Relaxed structures: NbCo3

The amount of Pt in strained NbCo3 was varied, by putting it in place of one Co atom (site 1 of 2) in cells of 32, 16 and 8 atoms. In each cell the atoms and the lattice normal to the strained plane relaxed.

NbCo3 (P4/mmm), under -2% of biaxial strain in the (001) plane, relaxed in PBE (VASP):
{"group": "P4/mmm", "cell": {"a": 3.557, "c": 3.7}, "sites": [["Co", "1c", 0.5, 0.5, 0], ["Co", "2e", 0, 0.5, 0.5], ["Nb", "1a", 0, 0, 0]]}

Pt substituting for Co (site 1 of 2) in NbCo3 (P4/mmm), under -2% of biaxial strain in the (001) plane, 4.17% Pt, relaxed in PBE (VASP):
{"group": "I4/mmm", "cell": {"a": 10.061, "c": 7.451}, "sites": [["Co", "2b", 0, 0, 0.5], ["Co", "4c", 0, 0.5, 0], ["Co", "8h", 0.2498, 0.2498, 0], ["Co", "16k", 0.1247, 0.3753, 0.25], ["Co", "16m", 0.1267, 0.1267, 0.2522], ["Nb", "8i", 0, 0.2582, 0], ["Nb", "8j", 0, 0.2493, 0.5], ["Pt", "2a", 0, 0, 0]]}

Pt substituting for Co (site 1 of 2) in NbCo3 (P4/mmm), under -2% of biaxial strain in the (001) plane, 8.33% Pt, spin-polarized, relaxed in PBE (VASP):
{"group": "I4/mmm", "cell": {"a": 7.114, "c": 7.576}, "sites": [["Co", "2a", 0, 0, 0], ["Co", "4c", 0, 0.5, 0], ["Co", "16n", 0, 0.253, 0.2485], ["Nb", "8h", 0.2412, 0.2412, 0], ["Pt", "2b", 0, 0, 0.5]]}

Pt substituting for Co (site 1 of 2) in NbCo3 (P4/mmm), under -2% of biaxial strain in the (001) plane, 16.7% Pt, spin-polarized, relaxed in PBE (VASP):
{"group": "I4/mmm", "cell": {"a": 5.03, "c": 7.661}, "sites": [["Co", "2b", 0, 0, 0.5], ["Co", "8f", 0.25, 0.25, 0.25], ["Nb", "4c", 0, 0.5, 0], ["Pt", "2a", 0, 0, 0]]}
